Relaxed structures: Ti2W2AlC3

The amount of N in Ti2W2AlC3 was varied, by putting it in place of one C atom (next to 6 Ti) in cells of 48 and 16 atoms. In each cell the atoms and the lattice relaxed.

Ti2W2AlC3 (P-6m2), relaxed in PBEsol:
{"group": "P-6m2", "cell": {"a": 3.035, "c": 23.537}, "sites": [["Al", "1a", 0, 0, 0], ["Al", "1d", "1/3", "2/3", 0.5], ["C", "2g", 0, 0, 0.3579], ["C", "2h", "1/3", "2/3", 0.142], ["C", "2i", "2/3", "1/3", 0.2501], ["Ti", "2g", 0, 0, 0.1966], ["Ti", "2i", "2/3", "1/3", 0.096], ["W", "2h", "1/3", "2/3", 0.3009], ["W", "2i", "2/3", "1/3", 0.407]]}

Ti2W2AlC3 (P-6m2), relaxed in HSE06:
{"group": "P-6m2", "cell": {"a": 3.043, "c": 23.534}, "sites": [["Al", "1a", 0, 0, 0], ["Al", "1d", "1/3", "2/3", 0.5], ["C", "2g", 0, 0, 0.358], ["C", "2h", "1/3", "2/3", 0.1422], ["C", "2i", "2/3", "1/3", 0.2508], ["Ti", "2g", 0, 0, 0.1964], ["Ti", "2i", "2/3", "1/3", 0.0962], ["W", "2h", "1/3", "2/3", 0.3019], ["W", "2i", "2/3", "1/3", 0.4058]]}

N substituting for C (next to 6 Ti) in Ti2W2AlC3 (P-6m2), 5.56% N, relaxed in r2SCAN:
{"group": "P31m", "cell": {"a": 5.285, "c": 23.626}, "sites": [["Al", "1a", 0, 0, 0.4999], ["Al", "2b", "1/3", "2/3", 0.4999], ["Al", "3c", 0, 0.6665, 0.0005], ["C", "1a", 0, 0, 0.858], ["C", "2b", "1/3", "2/3", 0.1422], ["C", "2b", "1/3", "2/3", 0.8581], ["C", "3c", 0, 0.3334, 0.749], ["C", "3c", 0, 0.3335, 0.251], ["C", "3c", 0, 0.6667, 0.6415], ["C", "3c", 0, 0.6674, 0.3586], ["N", "1a", 0, 0, 0.1427], ["Ti", "3c", 0, 0.3301, 0.0957], ["Ti", "3c", 0, 0.3333, 0.9045], ["Ti", "3c", 0, 0.6648, 0.1958], ["Ti", "3c", 0, 0.6667, 0.8035], ["W", "1a", 0, 0, 0.3015], ["W", "1a", 0, 0, 0.6984], ["W", "2b", "1/3", "2/3", 0.303], ["W", "2b", "1/3", "2/3", 0.6984], ["W", "3c", 0, 0.3332, 0.4058], ["W", "3c", 0, 0.3334, 0.5929]]}

N substituting for C (next to 6 Ti) in Ti2W2AlC3 (P-6m2), 5.56% N, relaxed in PBEsol:
{"group": "P31m", "cell": {"a": 5.258, "c": 23.489}, "sites": [["Al", "1a", 0, 0, 0.4999], ["Al", "2b", "1/3", "2/3", 0.4999], ["Al", "3c", 0, 0.6663, 0.0005], ["C", "1a", 0, 0, 0.8582], ["C", "2b", "1/3", "2/3", 0.142], ["C", "2b", "1/3", "2/3", 0.8583], ["C", "3c", 0, 0.3334, 0.7499], ["C", "3c", 0, 0.3335, 0.2502], ["C", "3c", 0, 0.6666, 0.642], ["C", "3c", 0, 0.6672, 0.358], ["N", "1a", 0, 0, 0.1425], ["Ti", "3c", 0, 0.3299, 0.0958], ["Ti", "3c", 0, 0.3333, 0.9044], ["Ti", "3c", 0, 0.6659, 0.1957], ["Ti", "3c", 0, 0.6667, 0.8036], ["W", "1a", 0, 0, 0.3012], ["W", "1a", 0, 0, 0.699], ["W", "2b", "1/3", "2/3", 0.302], ["W", "2b", "1/3", "2/3", 0.699], ["W", "3c", 0, 0.3333, 0.593], ["W", "3c", 0, 0.3333, 0.4058]]}

N substituting for C (next to 6 Ti) in Ti2W2AlC3 (P-6m2), 5.56% N, relaxed in HSE06:
{"group": "P31m", "cell": {"a": 5.28, "c": 23.485}, "sites": [["Al", "1a", 0, 0, 0.5003], ["Al", "2b", "1/3", "2/3", 0.5002], ["Al", "3c", 0, 0.6666, 0.0005], ["C", "1a", 0, 0, 0.8578], ["C", "2b", "1/3", "2/3", 0.1425], ["C", "2b", "1/3", "2/3", 0.8578], ["C", "3c", 0, 0.3333, 0.7489], ["C", "3c", 0, 0.3333, 0.2513], ["C", "3c", 0, 0.6662, 0.642], ["C", "3c", 0, 0.6679, 0.3588], ["N", "1a", 0, 0, 0.1431], ["Ti", "3c", 0, 0.3302, 0.0956], ["Ti", "3c", 0, 0.3332, 0.9042], ["Ti", "3c", 0, 0.6639, 0.1947], ["Ti", "3c", 0, 0.6668, 0.804], ["W", "1a", 0, 0, 0.3029], ["W", "1a", 0, 0, 0.6973], ["W", "2b", "1/3", "2/3", 0.3044], ["W", "2b", "1/3", "2/3", 0.6975], ["W", "3c", 0, 0.3326, 0.5949], ["W", "3c", 0, 0.3343, 0.4032]]}

N substituting for C (next to 6 Ti) in Ti2W2AlC3 (P-6m2), 16.7% N, relaxed in r2SCAN:
16
Lattice="3.0425 0 0 -1.5212 2.6348 0 0 0 23.6203" pbc="T T T"
Al 0 0 0.031
Ti 1.521 0.878 2.25
N 0 1.757 3.372
Ti 0 0 4.594
C 1.521 0.878 5.903
W 0 1.757 7.15
C 0 0 8.465
W 1.521 0.878 9.546
Al 0 1.757 11.799
W 1.521 0.878 13.985
C 0 0 15.164
W 0 1.757 16.521
C 1.521 0.878 17.715
Ti 0 0 18.988
C 0 1.757 20.288
Ti 1.521 0.878 21.383

N substituting for C (next to 6 Ti) in Ti2W2AlC3 (P-6m2), 16.7% N, relaxed in PBEsol:
16
Lattice="3.0283 0 0 -1.5142 2.6226 0 0 0 23.4802" pbc="T T T"
Al 0 0 0.03
Ti 1.514 0.874 2.244
N 0 1.748 3.343
Ti 0 0 4.557
C 1.514 0.874 5.853
W 0 1.748 7.095
C 0 0 8.401
W 1.514 0.874 9.491
Al 0 1.748 11.729
W 1.514 0.874 13.911
C 0 0 15.083
W 0 1.748 16.431
C 1.514 0.874 17.625
Ti 0 0 18.882
C 0 1.748 20.17
Ti 1.514 0.874 21.256

N substituting for C (next to 6 Ti) in Ti2W2AlC3 (P-6m2), 16.7% N, relaxed in HSE06:
16
Lattice="3.0339 0 0 -1.517 2.6275 0 0 0 23.5028" pbc="T T T"
Al 0 0 0.031
Ti 1.517 0.876 2.236
N 0 1.752 3.356
Ti 0 0 4.555
C 1.517 0.876 5.868
W 0 1.752 7.122
C 0 0 8.416
W 1.517 0.876 9.46
Al 0 1.752 11.747
W 1.517 0.876 13.951
C 0 0 15.106
W 0 1.752 16.434
C 1.517 0.876 17.632
Ti 0 0 18.899
C 0 1.752 20.185
Ti 1.517 0.876 21.273
